Relaxed structures: Hf2NbSe6

In Hf2NbSe6, a fraction x of the Hf atoms was replaced by Ti. Every composition used one cell of 9 atoms with 2 of these sites, and the atoms and the lattice relaxed.

Hf2NbSe6 (R-3), relaxed in vdW-DF-cx (VASP):
{"group": "R-3", "cell": {"a": 6.251, "c": 18.328}, "sites": [["Hf", "6c", 0, 0, 0.3333], ["Nb", "3a", 0, 0, 0], ["Se", "18f", 0.0001, 0.3285, 0.0886]]}

Hf2NbSe6 (R-3), relaxed in rev-vdW-DF2 (CP2K):
{"group": "R-3", "cell": {"a": 6.327, "c": 18.55}, "sites": [["Hf", "6c", 0, 0, 0.3332], ["Nb", "3a", 0, 0, 0], ["Se", "18f", 0.0003, 0.3295, 0.0871]]}

HfTiNbSe6 (R3), relaxed in rVV10 (our DFT code):
{"group": "R3", "cell": {"a": 6.295, "c": 18.554}, "sites": [["Hf", "3a", 0, 0, 0.3334], ["Nb", "3a", 0, 0, 0], ["Se", "9b", 0.0042, 0.3429, 0.42], ["Se", "9b", 0.0042, 0.6615, 0.2466], ["Ti", "3a", 0, 0, 0.6667]]}

HfTiNbSe6 (R3), relaxed in vdW-DF-cx (VASP):
{"group": "R3", "cell": {"a": 6.131, "c": 18.236}, "sites": [["Hf", "3a", 0, 0, 0.6666], ["Nb", "3a", 0, 0, 0.0001], ["Se", "9b", 0.0093, 0.6717, 0.0884], ["Se", "9b", 0.0097, 0.3377, 0.9116], ["Ti", "3a", 0, 0, 0.3333]]}

HfTiNbSe6 (R3), relaxed in HSE06+D3(BJ) (our DFT code):
{"group": "R3", "cell": {"a": 6.098, "c": 17.72}, "sites": [["Hf", "3a", 0, 0, 0.6666], ["Nb", "3a", 0, 0, 0.0001], ["Se", "9b", 0.0111, 0.6729, 0.0896], ["Se", "9b", 0.0114, 0.338, 0.9104], ["Ti", "3a", 0, 0, 0.3333]]}

HfTiNbSe6 (R3), relaxed in rev-vdW-DF2 (CP2K):
{"group": "R3", "cell": {"a": 6.212, "c": 18.507}, "sites": [["Hf", "3a", 0, 0, 0.6667], ["Nb", "3a", 0, 0, 0], ["Se", "9b", 0.0086, 0.671, 0.0867], ["Se", "9b", 0.0088, 0.3376, 0.9133], ["Ti", "3a", 0, 0, 0.3333]]}

Ti2NbSe6 (R-3), relaxed in rVV10 (our DFT code):
{"group": "R-3", "cell": {"a": 6.16, "c": 18.54}, "sites": [["Nb", "3a", 0, 0, 0], ["Se", "18f", 0.0003, 0.3383, 0.9138], ["Ti", "6c", 0, 0, 0.3334]]}

Ti2NbSe6 (R-3), relaxed in HSE06+D3(BJ) (our DFT code):
{"group": "R-3", "cell": {"a": 5.955, "c": 17.621}, "sites": [["Nb", "3a", 0, 0, 0], ["Se", "18f", 0.0005, 0.339, 0.9107], ["Ti", "6c", 0, 0, 0.3335]]}
